ScW2B6 (P6/mmm)

ScW2B6 was derived from ScV2B6 (P6/mmm) by replacing V by W.

Method
We optimised the atoms and lattice with plane-wave r2SCAN in our DFT code, keeping the symmetry. For comparison we relaxed it with PBEsol (our DFT code) and the machine-learned potential PET-OMat-S.

Computing times, on virtual CPUs of a shared Intel Xeon server
Method | k-points | One run
r2SCAN (our DFT code) | 7×7×10 | 40 s on 1 CPU
PBEsol (our DFT code) | 7×7×10 | 27 s on 1 CPU
r2SCAN-L (VASP) | 7×7×10 | not given
LAK (VASP) | 7×7×10 | not given
HSE06 (our DFT code) | 7×7×10 | 61 s on 4 CPUs
PET-OMat-S | n/a | under 1 s on 1 CPU
One run is the wall time to compute the 9-atom cell from scratch, at fixed geometry with those k-points, plus any analysis of its bands, orbitals and charges, which differs between methods.

The density of states is a broadened average over interpolated bands, and can be 20% or more from the value at the Fermi level itself.

Structure
The crystal is hexagonal (P6/mmm). Its primitive cell in extended XYZ format, in Å:
9
Lattice="5.312 0 0 -2.656 4.6004 0 0 0 3.2829" pbc="T T T"
B 1.776 0 1.641
B 3.536 0 1.641
B 0.888 1.538 1.641
B 1.768 3.062 1.641
B -0.888 1.538 1.641
B -1.768 3.062 1.641
Sc 0 0 0
W 0 3.067 0
W 2.656 1.533 0

Properties
Property | Method and value
Formation energy (eV/atom) | r2SCAN gives −0.475, PBEsol gives −0.533, PET-OMat-S gives −0.455
Volume per atom (Å³) | r2SCAN gives 8.91, PBEsol gives 8.80, PET-OMat-S gives 9.06
Bulk modulus (GPa) | PBEsol gives 299, PET-OMat-S gives 261
Density of states at E_F (states/eV per atom) | r2SCAN gives 0.35, PBEsol gives 0.36
Shear modulus (GPa) | PBEsol gives 195, PET-OMat-S gives 165
Debye temperature from elasticity (K) | PBEsol gives 705, PET-OMat-S gives 653

It has no band gap in r2SCAN, and the states at the Fermi level are mainly W d and B p. It has none in HSE06 either. With 9×9×13 k-points in place of 7×7×10, r2SCAN gives a density of states at E_F of 0.38 states/eV per atom.

Stability
At 0 K, PBEsol finds an imaginary vibration in a supercell of 144 atoms, which may only come from too few k-points, though PBEsol in the program Quantum ESPRESSO finds no imaginary vibration at the zone centre.